Relaxed structures: WMoS2Te2

Biaxial strain was applied to WMoS2Te2 in the (0001) plane. Positive strain is tensile. The atoms and the rest of the lattice relaxed, so that the only stress is the imposed one.

WMoS2Te2 (P3m1), -1% biaxial strain in the (0001) plane, relaxed in PBE+D3(BJ) (VASP):
{"group": "P3m1", "cell": {"a": 3.28, "c": 25.925}, "sites": [["Mo", "1b", "1/3", "2/3", 0.6288], ["Mo", "1c", "2/3", "1/3", 0.8764], ["S", "1b", "1/3", "2/3", 0.4368], ["S", "1c", "2/3", "1/3", 0.0684], ["S", "1c", "2/3", "1/3", 0.1862], ["S", "1c", "2/3", "1/3", 0.6863], ["Te", "1b", "1/3", "2/3", 0.304], ["Te", "1b", "1/3", "2/3", 0.8025], ["Te", "1b", "1/3", "2/3", 0.95], ["Te", "1c", "2/3", "1/3", 0.5543], ["W", "1b", "1/3", "2/3", 0.1274], ["W", "1c", "2/3", "1/3", 0.3789]]}

WMoS2Te2 (P3m1), -2% biaxial strain in the (0001) plane, relaxed in PBE+D3(BJ) (VASP):
{"group": "P3m1", "cell": {"a": 3.247, "c": 26.023}, "sites": [["Mo", "1b", "1/3", "2/3", 0.6288], ["Mo", "1c", "2/3", "1/3", 0.8764], ["S", "1b", "1/3", "2/3", 0.437], ["S", "1c", "2/3", "1/3", 0.0683], ["S", "1c", "2/3", "1/3", 0.1865], ["S", "1c", "2/3", "1/3", 0.6864], ["Te", "1b", "1/3", "2/3", 0.3036], ["Te", "1b", "1/3", "2/3", 0.8023], ["Te", "1b", "1/3", "2/3", 0.9503], ["Te", "1c", "2/3", "1/3", 0.5539], ["W", "1b", "1/3", "2/3", 0.1275], ["W", "1c", "2/3", "1/3", 0.3789]]}

WMoS2Te2 (P3m1), -3% biaxial strain in the (0001) plane, relaxed in PBE+D3(BJ) (VASP):
{"group": "P3m1", "cell": {"a": 3.214, "c": 26.122}, "sites": [["Mo", "1b", "1/3", "2/3", 0.6288], ["Mo", "1c", "2/3", "1/3", 0.8763], ["S", "1b", "1/3", "2/3", 0.4375], ["S", "1c", "2/3", "1/3", 0.068], ["S", "1c", "2/3", "1/3", 0.1868], ["S", "1c", "2/3", "1/3", 0.6867], ["Te", "1b", "1/3", "2/3", 0.3035], ["Te", "1b", "1/3", "2/3", 0.8018], ["Te", "1b", "1/3", "2/3", 0.9505], ["Te", "1c", "2/3", "1/3", 0.5536], ["W", "1b", "1/3", "2/3", 0.1275], ["W", "1c", "2/3", "1/3", 0.379]]}

WMoS2Te2 (P3m1), -3% biaxial strain in the (0001) plane, other dimensions held, relaxed in PBE+D3(BJ) (VASP):
{"group": "P3m1", "cell": {"a": 3.214, "c": 25.824}, "sites": [["Mo", "1b", "1/3", "2/3", 0.6289], ["Mo", "1c", "2/3", "1/3", 0.8764], ["S", "1b", "1/3", "2/3", 0.4381], ["S", "1c", "2/3", "1/3", 0.0673], ["S", "1c", "2/3", "1/3", 0.1874], ["S", "1c", "2/3", "1/3", 0.6873], ["Te", "1b", "1/3", "2/3", 0.3027], ["Te", "1b", "1/3", "2/3", 0.8012], ["Te", "1b", "1/3", "2/3", 0.9513], ["Te", "1c", "2/3", "1/3", 0.5529], ["W", "1b", "1/3", "2/3", 0.1274], ["W", "1c", "2/3", "1/3", 0.379]]}
